Computed properties of ZrTaPdZn (P4mm)

This crystal was modelled from ScTaPtZn (P4mm; itself made from CuZr by substitution) by replacing Sc by Zr, then replacing Pt by Pd.

The geometry is from PBEsol (VASP, 450 eV cutoff) under symmetry constraints. Values from the machine-learned potential MACE-MPA-0 follow a separate relaxation.

Computing times, on virtual CPUs of a shared server
Method | k-points | One run
PBEsol (VASP) | 12×12×7 | 55 s on 1 CPU
MACE-MPA-0 | n/a | under 1 s on 1 CPU
One run is the wall time to compute the 4-atom cell from scratch, at fixed geometry with those k-points, plus any analysis of its bands, orbitals and charges, which differs between methods.

The density of states is a broadened average over interpolated bands, and can be 20% or more from the value at the Fermi level itself. The Fermi velocity is from interpolated bands, which at times puts it 10 to 20% too low.

The crystal is tetragonal (P4mm). Its primitive cell in POSCAR format:
ZrTaPdZn
1.0
3.3825 0 0
0 3.3825 0
0 0 5.9158
Zr Zn Ta Pd
1 1 1 1
Direct
0.5 0.5 0.7524
0 0 0.0154
0.5 0.5 0.2494
0 0 0.4828

Property | PBEsol | MACE-MPA-0
Formation energy (eV/atom) | −0.171 | −0.193
Volume per atom (Å³) | 16.92 | 17.35
Density of states at E_F (states/eV per atom) | 0.99 | n/a
Mean Fermi velocity (10⁵ m/s) | 3.4 | n/a

It has no band gap in PBEsol, and the states at the Fermi level are mainly Ta d and Zr d.

At 0 K, MACE-MPA-0 finds it unstable against strain.